Relaxed structures: CdSnO3

Films of CdSnO3 with (100) faces were cut to different thicknesses. Each has the bulk's composition, and bare surfaces. The in-plane lattice was held at the bulk's, and all atoms relaxed.

The (100) surface of CdSnO3 (Pnma), 5.6 Å film, relaxed in HSE06:
20
Lattice="7.9017 0 0 0 5.4689 0 0 0 17.9976" pbc="T T F"
O 4.11 3.8 6.594
O 7.742 3.8 6.594
Cd 5.926 2.683 6.994
Cd 1.975 2.928 7.144
O 5.926 0.536 7.44
O 1.975 4.999 7.856
Sn 4.007 5.304 7.862
Sn 7.846 5.304 7.862
O 0.411 1.729 8.345
O 3.54 1.729 8.345
O 4.361 4.464 9.652
O 7.491 4.464 9.652
O 5.926 2.265 10.141
Sn 0.056 2.57 10.136
Sn 3.895 2.57 10.136
O 1.975 3.27 10.558
Cd 5.926 0.194 10.854
Cd 1.975 5.418 11.004
O 0.16 1.065 11.403
O 3.791 1.065 11.403

The (100) surface of CdSnO3 (Pnma), 5.6 Å film, relaxed in PBEsol:
20
Lattice="7.9143 0 0 0 5.4759 0 0 0 17.9976" pbc="T T F"
O 4.101 3.799 6.607
O 7.77 3.799 6.607
Cd 5.936 2.696 7.19
Cd 1.979 2.96 7.155
O 5.936 0.519 7.43
Sn 4.02 5.311 7.88
Sn 7.851 5.311 7.88
O 1.979 4.965 8.084
O 0.422 1.747 8.3
O 3.536 1.747 8.3
O 4.379 4.485 9.698
O 7.493 4.485 9.698
O 5.936 2.227 9.913
Sn 0.063 2.573 10.117
Sn 3.894 2.573 10.117
O 1.979 3.257 10.568
Cd 5.936 0.222 10.843
Cd 1.979 5.434 10.808
O 0.144 1.061 11.39
O 3.813 1.061 11.39

The (100) surface of CdSnO3 (Pnma), 5.6 Å film, relaxed in r2SCAN:
20
Lattice="7.9049 0 0 0 5.4752 0 0 0 17.9976" pbc="T T F"
O 4.096 3.804 6.605
O 7.762 3.804 6.605
Cd 1.976 2.945 7.144
Cd 5.929 2.693 7.158
O 5.929 0.51 7.447
Sn 4.009 5.314 7.87
Sn 7.848 5.314 7.87
O 1.976 4.981 8.028
O 0.41 1.743 8.321
O 3.542 1.743 8.321
O 4.363 4.48 9.677
O 7.495 4.48 9.677
O 5.929 2.243 9.97
Sn 0.057 2.577 10.127
Sn 3.896 2.577 10.127
O 1.976 3.248 10.55
Cd 1.976 5.43 10.84
Cd 5.929 0.208 10.854
O 0.143 1.067 11.393
O 3.809 1.067 11.393

The (100) surface of CdSnO3 (Pnma), 5.6 Å film, relaxed in r2SCAN+D3(BJ)-ATM:
20
Lattice="7.8857 0 0 0 5.464 0 0 0 17.9976" pbc="T T F"
O 4.082 3.797 6.604
O 7.747 3.797 6.604
Cd 1.971 2.94 7.139
Cd 5.914 2.689 7.177
O 5.914 0.505 7.442
Sn 3.999 5.304 7.872
Sn 7.829 5.304 7.872
O 1.971 4.966 8.055
O 0.411 1.741 8.32
O 3.532 1.741 8.32
O 4.354 4.473 9.678
O 7.474 4.473 9.678
O 5.914 2.234 9.942
Sn 0.057 2.572 10.125
Sn 3.886 2.572 10.125
O 1.971 3.237 10.555
Cd 1.971 5.421 10.821
Cd 5.914 0.208 10.858
O 0.139 1.065 11.393
O 3.804 1.065 11.393

The (100) surface of CdSnO3 (Pnma), 8.4 Å film, relaxed in HSE06:
30
Lattice="7.9017 0 0 0 5.4689 0 0 0 20.7953" pbc="T T F"
O 4.062 3.858 6.56
O 7.791 3.858 6.56
Cd 5.926 2.844 6.877
O 5.926 0.678 7.197
Cd 1.975 2.965 7.506
Sn 4.065 5.432 7.732
Sn 7.787 5.432 7.732
O 1.975 5.183 7.81
O 0.327 1.753 8.548
O 3.624 1.753 8.548
O 4.418 4.477 9.449
O 7.435 4.477 9.449
Cd 1.975 0.029 10.071
O 1.975 3.303 10.308
Sn 0 2.734 10.398
Sn 3.951 2.734 10.398
O 5.926 2.166 10.487
Cd 5.926 5.44 10.724
O 0.467 0.992 11.346
O 3.484 0.992 11.346
O 4.278 3.716 12.247
O 7.574 3.716 12.247
O 5.926 0.286 12.986
Sn 0.115 0.037 13.064
Sn 3.836 0.037 13.064
Cd 5.926 2.504 13.29
O 1.975 4.791 13.599
Cd 1.975 2.625 13.918
O 0.111 1.611 14.235
O 3.84 1.611 14.235

The (100) surface of CdSnO3 (Pnma), 8.4 Å film, relaxed in PBEsol:
30
Lattice="7.9143 0 0 0 5.4759 0 0 0 20.7953" pbc="T T F"
O 4.064 3.831 6.561
O 7.808 3.831 6.561
Cd 5.936 2.852 6.957
O 5.936 0.685 7.165
Cd 1.979 2.969 7.536
Sn 4.079 5.433 7.719
Sn 7.793 5.433 7.719
O 1.979 5.196 7.795
O 0.319 1.763 8.538
O 3.638 1.763 8.538
O 4.446 4.489 9.456
O 7.425 4.489 9.456
Cd 1.979 0.039 10.046
O 1.979 3.325 10.27
Sn 0 2.738 10.398
Sn 3.957 2.738 10.398
O 5.936 2.151 10.525
Cd 5.936 5.437 10.749
O 0.489 0.987 11.339
O 3.468 0.987 11.339
O 4.276 3.713 12.257
O 7.595 3.713 12.257
O 5.936 0.28 13
Sn 0.121 0.043 13.077
Sn 3.836 0.043 13.077
Cd 5.936 2.507 13.259
O 1.979 4.791 13.631
Cd 1.979 2.624 13.838
O 0.106 1.645 14.234
O 3.851 1.645 14.234

The (100) surface of CdSnO3 (Pnma), 8.4 Å film, relaxed in r2SCAN:
30
Lattice="7.9049 0 0 0 5.4752 0 0 0 20.7953" pbc="T T F"
O 4.053 3.831 6.568
O 7.804 3.831 6.568
Cd 5.929 2.84 6.983
O 5.929 0.658 7.187
Cd 1.976 2.959 7.504
Sn 4.063 5.432 7.716
Sn 7.794 5.432 7.716
O 1.976 5.202 7.799
O 0.31 1.755 8.547
O 3.643 1.755 8.547
O 4.421 4.482 9.445
O 7.436 4.482 9.445
Cd 1.976 0.034 10.067
O 1.976 3.305 10.293
Sn 0 2.738 10.398
Sn 3.952 2.738 10.398
O 5.929 2.17 10.503
Cd 5.929 5.441 10.729
O 0.469 0.993 11.35
O 3.484 0.993 11.35
O 4.262 3.72 12.249
O 7.595 3.72 12.249
O 5.929 0.274 12.996
Sn 0.111 0.043 13.079
Sn 3.842 0.043 13.079
Cd 5.929 2.516 13.291
O 1.976 4.817 13.609
Cd 1.976 2.635 13.812
O 0.101 1.644 14.227
O 3.852 1.644 14.227

The (100) surface of CdSnO3 (Pnma), 8.4 Å film, relaxed in r2SCAN+D3(BJ)-ATM:
30
Lattice="7.8857 0 0 0 5.464 0 0 0 20.7953" pbc="T T F"
O 4.041 3.819 6.572
O 7.788 3.819 6.572
Cd 5.914 2.835 7.01
O 5.914 0.656 7.188
Cd 1.971 2.951 7.502
Sn 4.053 5.421 7.717
Sn 7.776 5.421 7.717
O 1.971 5.194 7.8
O 0.309 1.753 8.55
O 3.634 1.753 8.55
O 4.411 4.473 9.445
O 7.417 4.473 9.445
Cd 1.971 0.035 10.066
O 1.971 3.3 10.301
Sn 0 2.732 10.398
Sn 3.943 2.732 10.398
O 5.914 2.164 10.494
Cd 5.914 5.429 10.73
O 0.468 0.991 11.351
O 3.475 0.991 11.351
O 4.251 3.711 12.246
O 7.577 3.711 12.246
O 5.914 0.27 12.995
Sn 0.11 0.042 13.078
Sn 3.833 0.042 13.078
Cd 5.914 2.513 13.293
O 1.971 4.808 13.607
Cd 1.971 2.628 13.785
O 0.098 1.644 14.224
O 3.845 1.644 14.224

The (100) surface of CdSnO3 (Pnma), 11.2 Å film, relaxed in HSE06:
40
Lattice="7.9017 0 0 0 5.4689 0 0 0 23.593" pbc="T T F"
O 4.053 3.861 6.548
O 7.799 3.861 6.548
Cd 5.926 2.819 6.869
O 5.926 0.651 7.22
Cd 1.975 2.958 7.411
Sn 4.056 5.404 7.77
Sn 7.796 5.404 7.77
O 1.975 5.102 7.975
O 0.351 1.754 8.496
O 3.6 1.754 8.496
O 4.408 4.444 9.465
O 7.444 4.444 9.465
O 5.926 2.008 10.301
Sn 4.011 2.644 10.328
Sn 7.842 2.644 10.328
Cd 1.975 5.379 10.294
O 1.975 3.175 10.489
Cd 5.926 5.318 10.854
O 0.44 1.001 11.476
O 3.511 1.001 11.476
O 4.391 3.736 12.117
O 7.461 3.736 12.117
Cd 1.975 2.583 12.739
O 5.926 0.441 13.104
Cd 5.926 2.644 13.299
O 1.975 4.742 13.292
Sn 0.06 5.379 13.265
Sn 3.891 5.379 13.265
O 0.458 1.71 14.128
O 3.493 1.71 14.128
O 4.302 4.488 15.097
O 7.551 4.488 15.097
O 5.926 2.368 15.618
Sn 0.105 2.67 15.823
Sn 3.845 2.67 15.823
Cd 5.926 0.224 16.182
O 1.975 3.385 16.373
Cd 1.975 0.085 16.724
O 0.102 1.127 17.045
O 3.848 1.127 17.045

The (100) surface of CdSnO3 (Pnma), 11.2 Å film, relaxed in PBEsol:
40
Lattice="7.9143 0 0 0 5.4759 0 0 0 23.593" pbc="T T F"
O 4.057 3.841 6.542
O 7.815 3.841 6.542
Cd 5.936 2.83 6.947
O 5.936 0.66 7.19
Cd 1.979 2.963 7.425
Sn 4.068 5.41 7.755
Sn 7.804 5.41 7.755
O 1.979 5.109 7.977
O 0.351 1.771 8.476
O 3.606 1.771 8.476
O 4.423 4.466 9.476
O 7.448 4.466 9.476
O 5.936 1.979 10.274
Sn 4.02 2.647 10.325
Sn 7.851 2.647 10.325
Cd 1.979 5.391 10.27
O 1.979 3.196 10.484
Cd 5.936 5.316 10.871
O 0.464 0.998 11.474
O 3.493 0.998 11.474
O 4.421 3.736 12.119
O 7.45 3.736 12.119
Cd 1.979 2.578 12.722
O 5.936 0.458 13.109
Cd 5.936 2.653 13.323
O 1.979 4.717 13.319
Sn 0.063 5.385 13.269
Sn 3.894 5.385 13.269
O 0.466 1.728 14.117
O 3.491 1.728 14.117
O 4.308 4.509 15.117
O 7.563 4.509 15.117
O 5.936 2.371 15.616
Sn 0.111 2.672 15.838
Sn 3.846 2.672 15.838
Cd 5.936 0.225 16.168
O 1.979 3.398 16.403
Cd 1.979 0.092 16.646
O 0.1 1.103 17.051
O 3.857 1.103 17.051

The (100) surface of CdSnO3 (Pnma), 11.2 Å film, relaxed in r2SCAN:
40
Lattice="7.9049 0 0 0 5.4752 0 0 0 23.593" pbc="T T F"
O 4.048 3.841 6.548
O 7.809 3.841 6.548
Cd 5.929 2.819 6.96
O 5.929 0.638 7.211
Cd 1.976 2.953 7.403
Sn 4.054 5.409 7.75
Sn 7.804 5.409 7.75
O 1.976 5.116 7.959
O 0.346 1.759 8.493
O 3.607 1.759 8.493
O 4.406 4.458 9.461
O 7.451 4.458 9.461
O 5.929 2.011 10.28
Sn 4.012 2.654 10.327
Sn 7.846 2.654 10.327
Cd 1.976 5.398 10.273
O 1.976 3.187 10.482
Cd 5.929 5.327 10.853
O 0.443 1.006 11.478
O 3.509 1.006 11.478
O 4.396 3.744 12.115
O 7.462 3.744 12.115
Cd 1.976 2.59 12.74
O 5.929 0.45 13.111
Cd 5.929 2.661 13.32
O 1.976 4.749 13.313
Sn 0.059 5.391 13.266
Sn 3.893 5.391 13.266
O 0.454 1.72 14.132
O 3.498 1.72 14.132
O 4.298 4.496 15.1
O 7.559 4.496 15.1
O 5.929 2.378 15.634
Sn 0.101 2.672 15.843
Sn 3.851 2.672 15.843
Cd 5.929 0.215 16.19
O 1.976 3.375 16.382
Cd 1.976 0.082 16.633
O 0.096 1.104 17.046
O 3.857 1.104 17.046

The (100) surface of CdSnO3 (Pnma), 11.2 Å film, relaxed in r2SCAN+D3(BJ)-ATM:
40
Lattice="7.8857 0 0 0 5.464 0 0 0 23.593" pbc="T T F"
O 4.036 3.831 6.553
O 7.793 3.831 6.553
Cd 5.914 2.814 6.984
O 5.914 0.635 7.214
Cd 1.971 2.945 7.406
Sn 4.043 5.399 7.754
Sn 7.785 5.399 7.754
O 1.971 5.107 7.965
O 0.345 1.757 8.498
O 3.598 1.757 8.498
O 4.397 4.45 9.464
O 7.432 4.45 9.464
O 5.914 2.006 10.277
Sn 4.001 2.649 10.33
Sn 7.827 2.649 10.33
Cd 1.971 5.389 10.273
O 1.971 3.182 10.484
Cd 5.914 5.317 10.855
O 0.442 1.002 11.479
O 3.501 1.002 11.479
O 4.385 3.734 12.114
O 7.444 3.734 12.114
Cd 1.971 2.585 12.738
O 5.914 0.45 13.109
Cd 5.914 2.657 13.32
O 1.971 4.738 13.316
Sn 0.059 5.381 13.263
Sn 3.884 5.381 13.263
O 0.454 1.718 14.129
O 3.489 1.718 14.129
O 4.287 4.489 15.095
O 7.541 4.489 15.095
O 5.914 2.375 15.628
Sn 0.1 2.667 15.839
Sn 3.842 2.667 15.839
Cd 5.914 0.213 16.187
O 1.971 3.367 16.379
Cd 1.971 0.082 16.61
O 0.093 1.099 17.04
O 3.85 1.099 17.04
